Relaxed structures: Nb2PtPd3

In Nb2PtPd3, every Pd atom was replaced by Li, Ni or Ag. Each began in the structure of Nb2PtPd3, and the atoms and the lattice relaxed within its symmetry.

Nb2PtLi3 (Pmm2), relaxed in PBEsol (Quantum ESPRESSO):
{"group": "Pmm2", "cell": {"a": 2.669, "b": 4.155, "c": 8.465}, "sites": [["Li", "1a", 0, 0, 0.3275], ["Li", "1a", 0, 0, 0.6689], ["Li", "1d", 0.5, 0.5, 0.8232], ["Nb", "1a", 0, 0, 0.0208], ["Nb", "1d", 0.5, 0.5, 0.4774], ["Pt", "1d", 0.5, 0.5, 0.1709]]}

Nb2PtNi3 (Pmm2), relaxed in PBEsol (Quantum ESPRESSO):
{"group": "Pmm2", "cell": {"a": 2.748, "b": 3.643, "c": 8.038}, "sites": [["Nb", "1a", 0, 0, 0.9843], ["Nb", "1d", 0.5, 0.5, 0.5052], ["Ni", "1a", 0, 0, 0.3423], ["Ni", "1a", 0, 0, 0.6699], ["Ni", "1d", 0.5, 0.5, 0.8191], ["Pt", "1d", 0.5, 0.5, 0.1679]]}

Nb2PtAg3 (Pmm2), relaxed in PBEsol (Quantum ESPRESSO):
{"group": "Pmm2", "cell": {"a": 2.788, "b": 4.163, "c": 8.445}, "sites": [["Ag", "1a", 0, 0, 0.3341], ["Ag", "1a", 0, 0, 0.667], ["Ag", "1d", 0.5, 0.5, 0.8279], ["Nb", "1a", 0, 0, 0.0085], ["Nb", "1d", 0.5, 0.5, 0.4901], ["Pt", "1d", 0.5, 0.5, 0.1611]]}

Nb2PtLi3 (Pmm2), held on the lattice of Nb2PtPd3, relaxed in r2SCAN (VASP):
{"group": "Pmm2", "cell": {"a": 2.825, "b": 3.939, "c": 8.446}, "sites": [["Li", "1a", 0, 0, 0.3255], ["Li", "1a", 0, 0, 0.6695], ["Li", "1d", 0.5, 0.5, 0.8216], ["Nb", "1a", 0, 0, 0.0168], ["Nb", "1d", 0.5, 0.5, 0.4799], ["Pt", "1d", 0.5, 0.5, 0.1754]]}

Nb2PtLi3 (Pmm2), held on the lattice of Nb2PtPd3, relaxed in PBEsol (Quantum ESPRESSO):
{"group": "Pmm2", "cell": {"a": 2.799, "b": 3.92, "c": 8.376}, "sites": [["Li", "1a", 0, 0, 0.3263], ["Li", "1a", 0, 0, 0.6689], ["Li", "1d", 0.5, 0.5, 0.8219], ["Nb", "1a", 0, 0, 0.0163], ["Nb", "1d", 0.5, 0.5, 0.481], ["Pt", "1d", 0.5, 0.5, 0.1743]]}
